Relaxed structures: MoB2

In MoB2, one B atom in 16 was replaced by Al or P. All runs used one cell of 24 atoms, in which the atoms and the lattice relaxed.

MoB2 (P6/mmm), relaxed in rMS-RPBEl (VASP):
{"group": "P6/mmm", "cell": {"a": 3.024, "c": 3.33}, "sites": [["B", "2d", "1/3", "2/3", 0.5], ["Mo", "1a", 0, 0, 0]]}

MoB2 (P6/mmm), relaxed in SCAN (VASP):
{"group": "P6/mmm", "cell": {"a": 3.006, "c": 3.339}, "sites": [["B", "2d", "1/3", "2/3", 0.5], ["Mo", "1a", 0, 0, 0]]}

Al substituting for B in MoB2 (P6/mmm), 1 in 16, relaxed in r2SCAN (VASP):
{"group": "P-6m2", "cell": {"a": 6.259, "c": 6.518}, "sites": [["Al", "1a", 0, 0, 0], ["B", "1b", 0, 0, 0.5], ["B", "1e", "2/3", "1/3", 0], ["B", "1f", "2/3", "1/3", 0.5], ["B", "3j", 0.1854, 0.3707, 0], ["B", "3j", 0.5007, 0.0014, 0], ["B", "3k", 0.0021, 0.5011, 0.5], ["B", "3k", 0.1657, 0.3315, 0.5], ["Mo", "2h", "1/3", "2/3", 0.2726], ["Mo", "6n", 0.3462, 0.1731, 0.272]]}

Al substituting for B in MoB2 (P6/mmm), 1 in 16, relaxed in PBEsol (VASP):
{"group": "P-6m2", "cell": {"a": 6.239, "c": 6.461}, "sites": [["Al", "1a", 0, 0, 0], ["B", "1b", 0, 0, 0.5], ["B", "1e", "2/3", "1/3", 0], ["B", "1f", "2/3", "1/3", 0.5], ["B", "3j", 0.1853, 0.3706, 0], ["B", "3j", 0.501, 0.002, 0], ["B", "3k", 0.0019, 0.5009, 0.5], ["B", "3k", 0.1658, 0.3317, 0.5], ["Mo", "2h", "1/3", "2/3", 0.2692], ["Mo", "6n", 0.3487, 0.1744, 0.2677]]}

Al substituting for B in MoB2 (P6/mmm), 1 in 16, relaxed in LDA (GPAW):
{"group": "P-6m2", "cell": {"a": 6.183, "c": 6.43}, "sites": [["Al", "1a", 0, 0, 0], ["B", "1b", 0, 0, 0.5], ["B", "1e", "2/3", "1/3", 0], ["B", "1f", "2/3", "1/3", 0.5], ["B", "3j", 0.1856, 0.3712, 0], ["B", "3j", 0.501, 0.0021, 0], ["B", "3k", 0.0014, 0.5007, 0.5], ["B", "3k", 0.1658, 0.3317, 0.5], ["Mo", "2h", "1/3", "2/3", 0.2691], ["Mo", "6n", 0.3492, 0.1746, 0.2669]]}

Al substituting for B in MoB2 (P6/mmm), 1 in 16, relaxed in rMS-RPBEl (VASP):
{"group": "P-6m2", "cell": {"a": 6.265, "c": 6.525}, "sites": [["Al", "1a", 0, 0, 0], ["B", "1b", 0, 0, 0.5], ["B", "1e", "2/3", "1/3", 0], ["B", "1f", "2/3", "1/3", 0.5], ["B", "3j", 0.1856, 0.3712, 0], ["B", "3j", 0.5008, 0.0016, 0], ["B", "3k", 0.002, 0.501, 0.5], ["B", "3k", 0.1657, 0.3313, 0.5], ["Mo", "2h", "1/3", "2/3", 0.271], ["Mo", "6n", 0.3482, 0.1741, 0.2693]]}

Al substituting for B in MoB2 (P6/mmm), 1 in 16, relaxed in SCAN (VASP):
{"group": "P-6m2", "cell": {"a": 6.235, "c": 6.509}, "sites": [["Al", "1a", 0, 0, 0], ["B", "1b", 0, 0, 0.5], ["B", "1e", "2/3", "1/3", 0], ["B", "1f", "2/3", "1/3", 0.5], ["B", "3j", 0.1857, 0.3714, 0], ["B", "3j", 0.5003, 0.0006, 0], ["B", "3k", 0.0019, 0.501, 0.5], ["B", "3k", 0.1656, 0.3313, 0.5], ["Mo", "2h", "1/3", "2/3", 0.2709], ["Mo", "6n", 0.3478, 0.1739, 0.269]]}
